Relaxed structures: WAl2

In WAl2, every W atom was replaced by Ti, Nb, Mo or Ta. Each began in the structure of WAl2, and the atoms and the lattice relaxed within its symmetry.

WAl2 (P6422), unstable to distortion according to a learned potential, relaxed in r2SCAN+SOC:
{"group": "P6_422", "cell": {"a": 4.834, "c": 6.758}, "sites": [["Al", "6i", 0.1682, 0.3363, 0], ["W", "3c", 0, 0.5, "1/3"]]}

WAl2 (P6422), unstable to distortion according to a learned potential, relaxed in HSE06:
{"group": "P6_422", "cell": {"a": 4.848, "c": 6.715}, "sites": [["Al", "6i", 0.1687, 0.3374, 0], ["W", "3c", 0, 0.5, "1/3"]]}

TiAl2 (P6422), unstable to distortion according to a learned potential, relaxed in r2SCAN:
{"group": "P6_422", "cell": {"a": 4.976, "c": 6.985}, "sites": [["Al", "6i", 0.1794, 0.3588, 0], ["Ti", "3c", 0, 0.5, "1/3"]]}

TiAl2 (P6422), unstable to distortion according to a learned potential, relaxed in PBEsol:
{"group": "P6_422", "cell": {"a": 4.959, "c": 6.97}, "sites": [["Al", "6i", 0.1794, 0.3588, 0], ["Ti", "3c", 0, 0.5, "1/3"]]}

TiAl2 (P6422), unstable to distortion according to a learned potential, relaxed in r2SCAN+SOC:
{"group": "P6_422", "cell": {"a": 4.978, "c": 6.982}, "sites": [["Al", "6i", 0.1799, 0.3599, 0], ["Ti", "3c", 0, 0.5, "1/3"]]}

TiAl2 (P6422), unstable to distortion according to a learned potential, relaxed in HSE06:
{"group": "P6_422", "cell": {"a": 5.009, "c": 6.931}, "sites": [["Al", "6i", 0.1843, 0.3686, 0], ["Ti", "3c", 0, 0.5, "1/3"]]}

NbAl2 (P6422), unstable to distortion according to a learned potential, relaxed in r2SCAN:
{"group": "P6_422", "cell": {"a": 5.004, "c": 6.968}, "sites": [["Al", "6i", 0.1732, 0.3465, 0], ["Nb", "3c", 0, 0.5, "1/3"]]}

NbAl2 (P6422), unstable to distortion according to a learned potential, relaxed in PBEsol:
{"group": "P6_422", "cell": {"a": 4.978, "c": 6.961}, "sites": [["Al", "6i", 0.1734, 0.3467, 0], ["Nb", "3c", 0, 0.5, "1/3"]]}

NbAl2 (P6422), unstable to distortion according to a learned potential, relaxed in r2SCAN+SOC:
{"group": "P6_422", "cell": {"a": 5.007, "c": 6.964}, "sites": [["Al", "6i", 0.1735, 0.347, 0], ["Nb", "3c", 0, 0.5, "1/3"]]}

NbAl2 (P6422), unstable to distortion according to a learned potential, relaxed in HSE06:
{"group": "P6_422", "cell": {"a": 5.027, "c": 6.908}, "sites": [["Al", "6i", 0.1747, 0.3494, 0], ["Nb", "3c", 0, 0.5, "1/3"]]}

MoAl2 (P6422), unstable to distortion according to a learned potential, relaxed in PBEsol:
{"group": "P6_422", "cell": {"a": 4.811, "c": 6.778}, "sites": [["Al", "6i", 0.1703, 0.3407, 0], ["Mo", "3c", 0, 0.5, "1/3"]]}

MoAl2 (P6422), unstable to distortion according to a learned potential, relaxed in r2SCAN+SOC:
{"group": "P6_422", "cell": {"a": 4.822, "c": 6.793}, "sites": [["Al", "6i", 0.1703, 0.3405, 0], ["Mo", "3c", 0, 0.5, "1/3"]]}

MoAl2 (P6422), unstable to distortion according to a learned potential, relaxed in HSE06:
{"group": "P6_422", "cell": {"a": 4.824, "c": 6.752}, "sites": [["Al", "6i", 0.1711, 0.3421, 0], ["Mo", "3c", 0, 0.5, "1/3"]]}

TaAl2 (P6422), unstable to distortion according to a learned potential, relaxed in r2SCAN:
{"group": "P6_422", "cell": {"a": 4.991, "c": 6.924}, "sites": [["Al", "6i", 0.1717, 0.3434, 0], ["Ta", "3c", 0, 0.5, "1/3"]]}

TaAl2 (P6422), unstable to distortion according to a learned potential, relaxed in PBEsol:
{"group": "P6_422", "cell": {"a": 4.974, "c": 6.92}, "sites": [["Al", "6i", 0.1721, 0.3443, 0], ["Ta", "3c", 0, 0.5, "1/3"]]}

TaAl2 (P6422), unstable to distortion according to a learned potential, relaxed in r2SCAN+SOC:
{"group": "P6_422", "cell": {"a": 4.989, "c": 6.921}, "sites": [["Al", "6i", 0.1714, 0.3427, 0], ["Ta", "3c", 0, 0.5, "1/3"]]}

TaAl2 (P6422), unstable to distortion according to a learned potential, relaxed in HSE06:
{"group": "P6_422", "cell": {"a": 5.017, "c": 6.89}, "sites": [["Al", "6i", 0.1728, 0.3455, 0], ["Ta", "3c", 0, 0.5, "1/3"]]}

NbAl2 (P6422), held on the lattice of WAl2, relaxed in r2SCAN:
{"group": "P6_422", "cell": {"a": 4.834, "c": 6.756}, "sites": [["Al", "6i", 0.1707, 0.3414, 0], ["Nb", "3c", 0, 0.5, "1/3"]]}

NbAl2 (P6422), held on the lattice of WAl2, relaxed in PBEsol:
{"group": "P6_422", "cell": {"a": 4.825, "c": 6.751}, "sites": [["Al", "6i", 0.1711, 0.3423, 0], ["Nb", "3c", 0, 0.5, "1/3"]]}

NbAl2 (P6422), held on the lattice of WAl2, relaxed in r2SCAN+SOC:
{"group": "P6_422", "cell": {"a": 4.834, "c": 6.758}, "sites": [["Al", "6i", 0.1709, 0.3418, 0], ["Nb", "3c", 0, 0.5, "1/3"]]}

NbAl2 (P6422), held on the lattice of WAl2, relaxed in HSE06:
{"group": "P6_422", "cell": {"a": 4.848, "c": 6.715}, "sites": [["Al", "6i", 0.1719, 0.3439, 0], ["Nb", "3c", 0, 0.5, "1/3"]]}
